Tetragonal Hf3Ti5N8 from first principles

This crystal was modelled from Hf3Ti5N8 (Pmmm; itself made from TiN by substitution) by rearranging the Ti and Hf atoms into a pattern of space group P4mm.

Structure relaxed by PBE in the program VASP. Relaxed separately: the machine-learned potential SevenNet-l3i5.

Computing times, on virtual CPUs of a shared server
Method | k-points | One run
PBE (VASP) | 7×7×4 | 2.4 min on 6 CPUs
r2SCAN (VASP) | 7×7×4 | 4.2 min on 12 CPUs
SevenNet-l3i5 | n/a | 1.4 s on 1 CPU
One run is the wall time to compute the 16-atom cell from scratch, at fixed geometry with those k-points, plus any analysis of its bands, orbitals and charges, which differs between methods.

The density of states is a broadened average over interpolated bands, and can be 20% or more from the value at the Fermi level itself. The k-mesh alone can make changes of about 3% in the density of states, so its trend here is hardly resolved.

Property | PBE | SevenNet-l3i5
Formation energy (eV/atom) | −1.726 | −1.757
Volume per atom (Å³) | 10.52 | 10.55
Bulk modulus (GPa) | n/a | 250
Density of states within 0.4 eV of E_F (states/eV per atom) | 0.41 | n/a

It has no band gap in PBE, and the states at the Fermi level are mainly Ti d.

At 0 K, SevenNet-l3i5 finds no imaginary vibration in a supercell of 64 atoms.

The crystal is tetragonal (P4mm). Its primitive cell in extended XYZ format, in Å:
16
Lattice="4.384 0 0 0 4.384 0 0 0 8.7564" pbc="T T T"
N 2.192 2.192 2.257
N 2.192 0 4.364
N 0 0 6.574
N 2.192 2.192 6.586
N 0 2.192 0.061
N 2.192 0 0.061
N 0 0 2.231
N 0 2.192 4.364
Ti 0 0 0.182
Ti 0 2.192 2.274
Ti 2.192 2.192 4.314
Ti 0 0 4.272
Ti 2.192 0 2.274
Hf 0 2.192 6.54
Hf 2.192 0 6.54
Hf 2.192 2.192 0.122